Relaxed structures: Mg2ScWO6

The Mg and W atoms of Mg2ScWO6 were arranged in different patterns on the sites that they share. All patterns used one cell of 20 atoms with 6 of these sites, and the atoms and the lattice relaxed.

Mg2ScWO6 (R3), R3 order with 100% unlike pairs, relaxed in r2SCAN (VASP):
{"group": "R3", "cell": {"a": 5.183, "c": 14.059}, "sites": [["Mg", "3a", 0, 0, 0.4926], ["Mg", "3a", 0, 0, 0.9944], ["O", "9b", 0.0026, 0.7077, 0.8837], ["O", "9b", 0.0083, 0.3653, 0.0547], ["Sc", "3a", 0, 0, 0.2824], ["W", "3a", 0, 0, 0.7889]]}

Mg2ScWO6 (R3), R3 order with 100% unlike pairs, relaxed in PBEsol (VASP):
{"group": "R3", "cell": {"a": 5.182, "c": 14.027}, "sites": [["Mg", "3a", 0, 0, 0.4959], ["Mg", "3a", 0, 0, 0.9939], ["O", "9b", 0.0344, 0.3411, 0.2683], ["O", "9b", 0.0427, 0.6727, 0.7723], ["Sc", "3a", 0, 0, 0.7062], ["W", "3a", 0, 0, 0.1998]]}

Mg2ScWO6 (R3), R3 order with 75% unlike pairs, relaxed in r2SCAN (VASP):
{"group": "R3", "cell": {"a": 5.201, "c": 13.937}, "sites": [["Mg", "3a", 0, 0, 0.7817], ["Mg", "3a", 0, 0, 0.9934], ["O", "9b", 0.04, 0.6955, 0.5533], ["O", "9b", 0.0423, 0.3677, 0.0581], ["Sc", "3a", 0, 0, 0.2795], ["W", "3a", 0, 0, 0.4848]]}

Mg2ScWO6 (R3), R3 order with 75% unlike pairs, relaxed in PBEsol (VASP):
{"group": "R3", "cell": {"a": 5.2, "c": 13.893}, "sites": [["Mg", "3a", 0, 0, 0.7811], ["Mg", "3a", 0, 0, 0.9935], ["O", "9b", 0.0388, 0.6948, 0.5537], ["O", "9b", 0.0438, 0.3691, 0.058], ["Sc", "3a", 0, 0, 0.2793], ["W", "3a", 0, 0, 0.4849]]}

Mg2ScWO6 (R3), R3 order with 25% unlike pairs, relaxed in r2SCAN (VASP):
{"group": "R3", "cell": {"a": 5.192, "c": 14.024}, "sites": [["Mg", "3a", 0, 0, 0.4917], ["Mg", "3a", 0, 0, 0.7815], ["O", "9b", 0.0326, 0.3413, 0.0539], ["O", "9b", 0.0462, 0.6781, 0.5571], ["Sc", "3a", 0, 0, 0.281], ["W", "3a", 0, 0, 0.9865]]}

Mg2ScWO6 (R3), R3 order with 25% unlike pairs, relaxed in PBEsol (VASP):
{"group": "R3", "cell": {"a": 5.184, "c": 14.025}, "sites": [["Mg", "3a", 0, 0, 0.4918], ["Mg", "3a", 0, 0, 0.7809], ["O", "9b", 0.0338, 0.3414, 0.0538], ["O", "9b", 0.0449, 0.6765, 0.5574], ["Sc", "3a", 0, 0, 0.2815], ["W", "3a", 0, 0, 0.9859]]}

Mg2ScWO6 (R3), R3 order with 12% unlike pairs, unstable to distortion according to a learned potential, relaxed in r2SCAN (VASP):
{"group": "R3", "cell": {"a": 5.23, "c": 29.477}, "sites": [["Mg", "3a", 0, 0, 0.0141], ["Mg", "3a", 0, 0, 0.1055], ["Mg", "3a", 0, 0, 0.4564], ["Mg", "3a", 0, 0, 0.748], ["O", "9b", 0.012, 0.7026, 0.802], ["O", "9b", 0.014, 0.3183, 0.053], ["O", "9b", 0.0167, 0.643, 0.9649], ["O", "9b", 0.0227, 0.3451, 0.2276], ["Sc", "3a", 0, 0, 0.3572], ["Sc", "3a", 0, 0, 0.8405], ["W", "3a", 0, 0, 0.2527], ["W", "3a", 0, 0, 0.6004]]}

Mg2ScWO6 (R3), R3 order with 12% unlike pairs, unstable to distortion according to a learned potential, relaxed in PBEsol (VASP):
{"group": "R3", "cell": {"a": 5.198, "c": 29.617}, "sites": [["Mg", "3a", 0, 0, 0.0136], ["Mg", "3a", 0, 0, 0.1054], ["Mg", "3a", 0, 0, 0.4545], ["Mg", "3a", 0, 0, 0.7484], ["O", "9b", 0.0121, 0.7036, 0.8019], ["O", "9b", 0.0126, 0.363, 0.7199], ["O", "9b", 0.0132, 0.6459, 0.9656], ["O", "9b", 0.022, 0.3442, 0.2274], ["Sc", "3a", 0, 0, 0.3569], ["Sc", "3a", 0, 0, 0.8401], ["W", "3a", 0, 0, 0.2543], ["W", "3a", 0, 0, 0.5999]]}
